Relaxed structures: SnSe

In a sheet of SnSe, every Sn atom was replaced by Ge or Pb. Each began in the structure of SnSe, and the atoms and the in-plane lattice relaxed within its symmetry.

A sheet of SnSe, relaxed in PW91 (VASP) (doubtful: the cell's symmetry or starting geometry may have kept it from a lower structure):
4
Lattice="4.3108 0 0 0 4.3079 0 0 0 16.0406" pbc="T T F"
Se 2.417 1.077 6.66
Sn 0.277 3.231 6.658
Sn 2.433 1.077 9.383
Se 0.262 3.231 9.381

A sheet of SnSe, relaxed in PBE (CP2K) (doubtful: the cell's symmetry or starting geometry may have kept it from a lower structure):
4
Lattice="4.3385 0 0 0 4.335 0 0 0 16.0406" pbc="T T F"
Se 2.431 1.084 6.652
Sn 0.28 3.251 6.652
Sn 2.449 1.084 9.389
Se 0.262 3.251 9.388

A sheet of GeSe, relaxed in PW91 (VASP):
4
Lattice="4.2604 0 0 0 3.9843 0 0 0 15.6425" pbc="T T F"
Se 2.218 0.996 6.509
Ge 0.445 2.988 6.609
Ge 2.575 0.996 9.034
Se 0.088 2.988 9.134

A sheet of GeSe, relaxed in r2SCAN (VASP) (doubtful: it relaxed to a cell whose proportions differ from the given one's by over 8%):
4
Lattice="4.7129 0 0 0 3.769 0 0 0 15.6425" pbc="T T F"
Ge 0.609 2.827 6.519
Se 2.337 0.942 6.671
Se 4.693 2.827 8.972
Ge 2.965 0.942 9.123

A sheet of GeSe, relaxed in PBE (CP2K):
4
Lattice="4.2937 0 0 0 3.9816 0 0 0 15.6425" pbc="T T F"
Se 2.227 0.995 6.505
Ge 0.457 2.986 6.609
Ge 2.603 0.995 9.033
Se 0.08 2.986 9.138

A sheet of PbSe, relaxed in PW91 (VASP):
4
Lattice="4.399 0 0 0 4.3993 0 0 0 15.8749" pbc="T T F"
Se 2.474 1.1 6.49
Pb 0.275 3.299 6.55
Pb 2.474 1.1 9.325
Se 0.275 3.299 9.385

A sheet of PbSe, relaxed in PBE (CP2K):
4
Lattice="4.4238 0 0 0 4.4243 0 0 0 15.8749" pbc="T T F"
Se 2.488 1.106 6.495
Pb 0.277 3.318 6.541
Pb 2.488 1.106 9.334
Se 0.277 3.318 9.38

A sheet of PbSe, held on the lattice of SnSe, relaxed in PBEsol (GPAW):
4
Lattice="4.2271 0 0 0 4.2261 0 0 0 16.0406" pbc="T T F"
Se 2.378 1.057 6.599
Pb 0.264 3.17 6.632
Pb 2.378 1.057 9.408
Se 0.264 3.17 9.441

A sheet of PbSe, held on the lattice of SnSe, relaxed in PW91 (VASP) (doubtful: a control may not isolate what it is meant to, or may not be quite as described):
4
Lattice="4.3624 0 0 0 4.2933 0 0 0 16.0406" pbc="T T F"
Se 2.454 1.073 6.566
Pb 0.273 3.22 6.621
Pb 2.454 1.073 9.419
Se 0.273 3.22 9.475

A sheet of PbSe, held on the lattice of SnSe, relaxed in r2SCAN (VASP) (doubtful: it relaxed to a cell whose proportions differ from the given one's by over 8%):
4
Lattice="4.5867 0 0 0 4.1682 0 0 0 16.0406" pbc="T T F"
Se 2.58 1.042 6.641
Pb 0.287 3.126 6.611
Pb 2.58 1.042 9.429
Se 0.287 3.126 9.399

A sheet of PbSe, held on the lattice of SnSe, relaxed in PBE (CP2K) (doubtful: a control may not isolate what it is meant to, or may not be quite as described):
4
Lattice="4.4022 0 0 0 4.3181 0 0 0 16.0406" pbc="T T F"
Se 2.476 1.08 6.572
Pb 0.275 3.239 6.615
Pb 2.476 1.08 9.426
Se 0.275 3.239 9.468
